Crystal record: SnPbScI7 (Cm)

This crystal was built from Pb2AuI7 (P-1) by replacing 50% of the Pb by Sn in an ordered pattern, then replacing Au by Sc.

We optimised the atoms and lattice with plane-wave r2SCAN in our DFT code, keeping the symmetry. We then ran the hybrid HSE06 (our DFT code) on the result. For comparison we relaxed it with PBEsol (our DFT code).

Computing times, on virtual CPUs of a shared AMD EPYC server
Method | k-points | One run
r2SCAN (our DFT code) | 6×4×2 | 2.8 min on 1 CPU
PBEsol (our DFT code) | 6×4×2 | 1.7 min on 1 CPU
TPSS (VASP) | 6×4×2 | not given
TASK (VASP) | 6×4×2 | not given
HSE06 (our DFT code) | 3×2×1 | 79 s on 1 CPU
HSEsol (VASP) | 3×2×1 | not given
One run is the wall time to compute the 10-atom cell from scratch, at fixed geometry with those k-points, plus any analysis of its bands, orbitals and charges, which differs between methods.

The cell's proportions changed by 23% as it relaxed. Spin-orbit coupling is left out of the properties listed below, though the crystal holds I and Pb. The formation energy's elemental references include the I2 molecule.

The crystal is monoclinic (Cm). Its primitive cell in POSCAR format:
SnPbScI7
1.0
4.2848 0.0355 -0.2549
2.1094 7.4572 0.3544
0.7429 3.5915 12.9902
I Sc Sn Pb
7 1 1 1
Direct
0.0086 0.9828 0.5039
0.0399 0.9202 0.808
0.9585 0.083 0.1971
0.3601 0.2799 0.9289
0.6392 0.7216 0.083
0.2594 0.4812 0.3724
0.751 0.4981 0.6322
0.0004 0.9991 0.997
0.389 0.2219 0.6076
0.5939 0.8122 0.3699

Sc has 6 I at 2.80 to 2.96 Å; Sn has 7 I at 3.07 to 3.61 Å; Pb has 7 I at 3.26 to 3.55 Å.

Property | r2SCAN | HSE06 | PBEsol
Band gap (eV) | 1.91 | 2.54 | 1.42
Formation energy (eV/atom) | −1.104 | n/a | −1.038
Volume per atom (Å³) | 40.81 | n/a | 37.92
Bulk modulus (GPa) | n/a | n/a | 13
Harmonic-mean hole mass (m_e) | 1.21 | n/a | n/a
Mean electronic permittivity | 5.85 | n/a | 7.19

In r2SCAN the valence edge is mainly I p; the conduction edge is mainly Sc d.

At 0 K, r2SCAN finds a vibration that is very soft or unstable.